Relaxed structures: PdGe

Hydrostatic pressure was applied to PdGe. The atoms and the lattice relaxed at each pressure.

PdGe (Pnma), relaxed in optPBE-vdW (VASP):
{"group": "Pnma", "cell": {"a": 5.885, "b": 3.607, "c": 6.347}, "sites": [["Ge", "4c", 0.1871, 0.25, 0.4209], ["Pd", "4c", 0.0033, 0.25, 0.8092]]}

PdGe (Pnma), at 2.5 GPa, relaxed in r2SCAN (VASP):
{"group": "Pnma", "cell": {"a": 5.719, "b": 3.56, "c": 6.235}, "sites": [["Ge", "4c", 0.1834, 0.25, 0.4217], ["Pd", "4c", 0.0042, 0.25, 0.8099]]}

PdGe (Pnma), at 2.5 GPa, relaxed in PBEsol (GPAW):
{"group": "Pnma", "cell": {"a": 5.69, "b": 3.546, "c": 6.169}, "sites": [["Ge", "4c", 0.1825, 0.25, 0.4197], ["Pd", "4c", 0.0059, 0.25, 0.8118]]}

PdGe (Pnma), at 2.5 GPa, relaxed in optPBE-vdW (VASP):
{"group": "Pnma", "cell": {"a": 5.844, "b": 3.58, "c": 6.306}, "sites": [["Ge", "4c", 0.1855, 0.25, 0.4213], ["Pd", "4c", 0.0046, 0.25, 0.8101]]}

PdGe (Pnma), at 5 GPa, relaxed in r2SCAN (VASP):
{"group": "Pnma", "cell": {"a": 5.689, "b": 3.539, "c": 6.204}, "sites": [["Ge", "4c", 0.182, 0.25, 0.4218], ["Pd", "4c", 0.0051, 0.25, 0.8108]]}

PdGe (Pnma), at 5 GPa, relaxed in PBEsol (GPAW):
{"group": "Pnma", "cell": {"a": 5.662, "b": 3.527, "c": 6.139}, "sites": [["Ge", "4c", 0.1816, 0.25, 0.4199], ["Pd", "4c", 0.0067, 0.25, 0.8124]]}

PdGe (Pnma), at 5 GPa, relaxed in optPBE-vdW (VASP):
{"group": "Pnma", "cell": {"a": 5.805, "b": 3.559, "c": 6.269}, "sites": [["Ge", "4c", 0.1842, 0.25, 0.4215], ["Pd", "4c", 0.0056, 0.25, 0.8109]]}

PdGe (Pnma), at 7.5 GPa, relaxed in r2SCAN (VASP):
{"group": "Pnma", "cell": {"a": 5.662, "b": 3.52, "c": 6.177}, "sites": [["Ge", "4c", 0.181, 0.25, 0.4221], ["Pd", "4c", 0.0059, 0.25, 0.8115]]}

PdGe (Pnma), at 7.5 GPa, relaxed in PBEsol (GPAW):
{"group": "Pnma", "cell": {"a": 5.637, "b": 3.508, "c": 6.113}, "sites": [["Ge", "4c", 0.1807, 0.25, 0.4202], ["Pd", "4c", 0.0074, 0.25, 0.8129]]}

PdGe (Pnma), at 7.5 GPa, relaxed in optPBE-vdW (VASP):
{"group": "Pnma", "cell": {"a": 5.773, "b": 3.536, "c": 6.238}, "sites": [["Ge", "4c", 0.1831, 0.25, 0.4219], ["Pd", "4c", 0.0064, 0.25, 0.8115]]}
